Monoclinic SbAlBr6 from first principles

This crystal was modelled from SbAlI6 (C2/m) by replacing I by Br.

Method
We optimised the atoms and lattice with plane-wave HSE06+D3 in VASP, keeping the symmetry. We then ran G0W0@r2SCAN (VASP) on the result. For comparison we relaxed it with r2SCAN+D3(BJ) (VASP).

Computing times, on virtual CPUs of a shared AMD EPYC server
Method | k-points | One run
HSE06+D3 (VASP) | 2×2×3 | 5.1 min on 16 CPUs
r2SCAN+D3(BJ) (VASP) | 3×3×4 | 4.4 min on 4 CPUs
r2SCAN+rVV10 (VASP) | 3×3×4 | 9 min on 2 CPUs
DD-r2SCANH (VASP) | 2×2×2 | 3.6 min on 12 CPUs
G0W0@r2SCAN (VASP) | 2×2×2 | 18 min on 16 CPUs
One run is the wall time to compute the 16-atom cell from scratch, at fixed geometry with those k-points, plus any analysis of its bands, orbitals and charges, which differs between methods. One run of DD-r2SCANH (VASP) leaves out the run for its permittivity. Semilocal runs correct the energies, forces and stresses of HSE06+D3 (VASP) for a coarse k-mesh, and a single run's time leaves them out.

The G0W0@r2SCAN gap is rough, as its basis and k-mesh aren't fully converged. Spin-orbit coupling is left out of the properties listed below, though the crystal holds Sb. The formation energy's elemental references include the Br2 molecule. HSE06+D3 (VASP): In tests on layered crystals, this functional mostly had a layer's own lattice within 1%, but put the layers 2 to 3% too far apart. The HSE06+D3 k-mesh is coarse, which can put its gap about 0.05 eV off.

Properties
Method | Band gap (eV) | Formation energy (eV/atom) | Volume per atom (Å³) | Harmonic-mean electron mass (m_e)
HSE06+D3 | 3.71 | n/a | 37.20 | 2.301
G0W0@r2SCAN | 4.82 | n/a | n/a | n/a
r2SCAN+D3(BJ) | 3.07 | −1.166 | 34.53 | 2.147

In HSE06+D3 the valence edge is mainly Br p. Local-orbital vdW-DF-C09 in the program SIESTA disagrees on the harmonic-mean electron mass, giving 1.448 m_e.

Stability
At 0 K, the machine-learned potential PET-OMat-S+D3(BJ) finds no imaginary vibration in a supercell of 32 atoms.

Structure
The crystal is monoclinic (C2/m). Its primitive cell in extended XYZ format, in Å:
16
Lattice="7.515 -6.2198 0.2184 7.515 6.2198 0.2184 -2.8346 0 6.2846" pbc="T T T"
Al 10.118 0 4.343
Al 2.078 0 2.379
Sb 7.515 -3.868 0.218
Sb 7.515 3.868 0.218
Br 6.47 2.224 5.98
Br 5.725 2.224 0.741
Br 5.725 -2.224 0.741
Br 6.47 -2.224 5.98
Br 8.254 4.326 3.025
Br 3.942 4.326 3.696
Br 3.942 -4.326 3.696
Br 8.254 -4.326 3.025
Br 2.488 0 0.099
Br 9.707 0 6.623
Br 3.917 0 3.656
Br 8.278 0 3.066